Relaxed structures: Pt8GeSi3

One point defect at a time was put into Pt8GeSi3: Si vacancy (site 1 of 2); Pt vacancy (next to 1 Ge, 6 Pt and 3 Si). The perfect cell has 24 atoms. Its lattice was held, and the atoms relaxed.

A neutral Si vacancy (site 1 of 2) in Pt8GeSi3 (P2/m), 24-atom cell, relaxed in PBEsol:
{"group": "C2/m", "cell": {"a": 8.203, "b": 11.144, "c": 8.877, "beta": 112.92}, "sites": [["Ge", "4i", 0.2448, 0, 0.9884], ["Pt", "4g", 0, 0.1283, 0], ["Pt", "4g", 0, 0.3719, 0], ["Pt", "8j", 0.1098, 0.1246, 0.733], ["Pt", "8j", 0.1189, 0.3746, 0.7466], ["Pt", "8j", 0.2485, 0.1226, 0.5], ["Si", "2d", 0, 0.5, 0.5], ["Si", "8j", 0.1337, 0.2507, 0.2557]]}

A neutral Pt vacancy (next to 1 Ge, 6 Pt and 3 Si) in Pt8GeSi3 (P2/m), 24-atom cell, relaxed in PBEsol:
23
Lattice="-4.1015 5.5722 0.0187 -4.1015 -5.5722 0.0187 3.4942 0 8.1605" pbc="T T T"
Pt -2.055 1.429 0.028
Pt -6.169 -1.419 0.057
Ge -4.074 -5.442 0.218
Si -2.277 -2.837 2.024
Pt -4.294 -1.51 2.11
Pt -0.205 -1.427 2.117
Pt -4.301 1.359 2.119
Si -2.22 2.73 2.066
Si -0.322 0.06 3.991
Pt -2.387 -4.175 4.06
Pt -2.379 -1.398 4.087
Si -4.426 -0.012 4.133
Pt -2.376 1.386 4.089
Pt -2.349 4.187 4.076
Pt -0.397 -1.386 6.026
Pt -0.412 1.424 6.04
Si -2.464 -2.757 6.147
Pt -4.531 1.415 6.149
Si -2.464 2.804 6.116
Pt -4.53 -1.37 6.154
Pt 1.497 -1.41 8.151
Ge -0.581 -0.056 8.157
Pt -2.586 1.426 8.157
